Relaxed structures: Cd2Zn2Se3Te

In Cd2Zn2Se3Te, every Cd atom was replaced by Mg, Hg or Pb. Each began in the structure of Cd2Zn2Se3Te, and the atoms and the lattice relaxed within its symmetry.

Hg2Zn2Se3Te (Pm), relaxed in PBEsol (GPAW):
{"group": "Pm", "cell": {"a": 6.965, "b": 4.225, "c": 7.316, "beta": 90.04}, "sites": [["Hg", "1a", 0.4857, 0, 0.3334], ["Hg", "1b", 0.5106, 0.5, 0.8349], ["Se", "1a", 0.1055, 0, 0.3309], ["Se", "1a", 0.6474, 0, 0.6612], ["Se", "1b", 0.6433, 0.5, 0.1735], ["Te", "1b", 0.1128, 0.5, 0.8347], ["Zn", "1a", 0.9971, 0, 0.6518], ["Zn", "1b", 0.9942, 0.5, 0.1796]]}

Pb2Zn2Se3Te (Pm), held on the lattice of Cd2Zn2Se3Te, relaxed in PBEsol (GPAW):
{"group": "Pm", "cell": {"a": 6.919, "b": 4.206, "c": 7.272, "beta": 90.01}, "sites": [["Pb", "1a", 0.4276, 0, 0.1247], ["Pb", "1b", 0.6381, 0.5, 0.8428], ["Se", "1a", 0.1021, 0, 0.3551], ["Se", "1a", 0.6508, 0, 0.6003], ["Se", "1b", 0.6201, 0.5, 0.3005], ["Te", "1b", 0.1019, 0.5, 0.8741], ["Zn", "1a", 0.9944, 0, 0.6769], ["Zn", "1b", 0.9616, 0.5, 0.2256]]}
